Relaxed structures: Ga7AlP2As6

In Ga7AlP2As6, every P atom was replaced by N or Sb. Each began in the structure of Ga7AlP2As6, and the atoms and the lattice relaxed within its symmetry.

Ga7AlP2As6 (R3), relaxed in PBE (CP2K):
{"group": "R3", "cell": {"a": 9.876, "c": 12.144}, "sites": [["Al", "3a", 0, 0, 0.3396], ["As", "9b", 0.0224, 0.2643, 0.6216], ["As", "9b", 0.0922, 0.6885, 0.0446], ["Ga", "3a", 0, 0, 0.661], ["Ga", "9b", 0.0434, 0.2629, 0.1179], ["Ga", "9b", 0.1134, 0.7099, 0.5486], ["P", "3a", 0, 0, 0.1463], ["P", "3a", 0, 0, 0.8549]]}

Ga7AlN2As6 (R3), relaxed in PBE (CP2K):
{"group": "R3", "cell": {"a": 9.422, "c": 11.813}, "sites": [["Al", "3a", 0, 0, 0.3311], ["As", "9b", 0.0262, 0.2799, 0.6274], ["As", "9b", 0.082, 0.6932, 0.0401], ["Ga", "3a", 0, 0, 0.6618], ["Ga", "9b", 0.0398, 0.2281, 0.131], ["Ga", "9b", 0.1452, 0.7065, 0.5362], ["N", "3a", 0, 0, 0.169], ["N", "3a", 0, 0, 0.8342]]}

Ga7AlSb2As6 (R3), relaxed in PBE (CP2K):
{"group": "R3", "cell": {"a": 10.218, "c": 12.457}, "sites": [["Al", "3a", 0, 0, 0.6494], ["As", "9b", 0.0186, 0.7648, 0.6167], ["As", "9b", 0.0979, 0.4107, 0.0511], ["Ga", "3a", 0, 0, 0.3473], ["Ga", "9b", 0.0459, 0.7592, 0.1083], ["Ga", "9b", 0.0938, 0.3799, 0.5592], ["Sb", "3a", 0, 0, 0.136], ["Sb", "3a", 0, 0, 0.8617]]}
